Relaxed structures: Al2Cu

In Al2Cu, a fraction x of the Cu atoms was replaced by Ir. Every composition used one cell of 12 atoms with 4 of these sites, and the atoms and the lattice relaxed.

Al8Cu3Ir (P422), relaxed in LDA (GPAW):
{"group": "P422", "cell": {"a": 5.961, "c": 4.874}, "sites": [["Al", "8p", 0.1623, 0.3408, 0.2477], ["Cu", "1b", 0, 0, 0.5], ["Cu", "1c", 0.5, 0.5, 0], ["Cu", "1d", 0.5, 0.5, 0.5], ["Ir", "1a", 0, 0, 0]]}

Al8Cu3Ir (P422), relaxed in OFR2 (VASP):
{"group": "P422", "cell": {"a": 6.002, "c": 4.887}, "sites": [["Al", "8p", 0.1621, 0.341, 0.2477], ["Cu", "1b", 0, 0, 0.5], ["Cu", "1c", 0.5, 0.5, 0], ["Cu", "1d", 0.5, 0.5, 0.5], ["Ir", "1a", 0, 0, 0]]}

Al4CuIr (I422), relaxed in LDA (GPAW):
{"group": "I422", "cell": {"a": 5.986, "c": 4.92}, "sites": [["Al", "8j", 0.1615, 0.3385, 0.25], ["Cu", "2a", 0, 0, 0], ["Ir", "2b", 0, 0, 0.5]]}

Al8CuIr3 (P422), relaxed in LDA (GPAW):
{"group": "P422", "cell": {"a": 5.883, "c": 5.269}, "sites": [["Al", "8p", 0.1727, 0.33, 0.2493], ["Cu", "1b", 0, 0, 0.5], ["Ir", "1a", 0, 0, 0], ["Ir", "1c", 0.5, 0.5, 0], ["Ir", "1d", 0.5, 0.5, 0.5]]}

Al2Ir (P4/mmm), relaxed in PBEsol (VASP):
{"group": "P4/mmm", "cell": {"a": 4.257, "c": 2.793}, "sites": [["Al", "2f", 0, 0.5, 0], ["Ir", "1b", 0, 0, 0.5]]}

Al2Ir (P4/mmm), relaxed in LDA (GPAW):
{"group": "P4/mmm", "cell": {"a": 4.229, "c": 2.773}, "sites": [["Al", "2f", 0, 0.5, 0], ["Ir", "1b", 0, 0, 0.5]]}
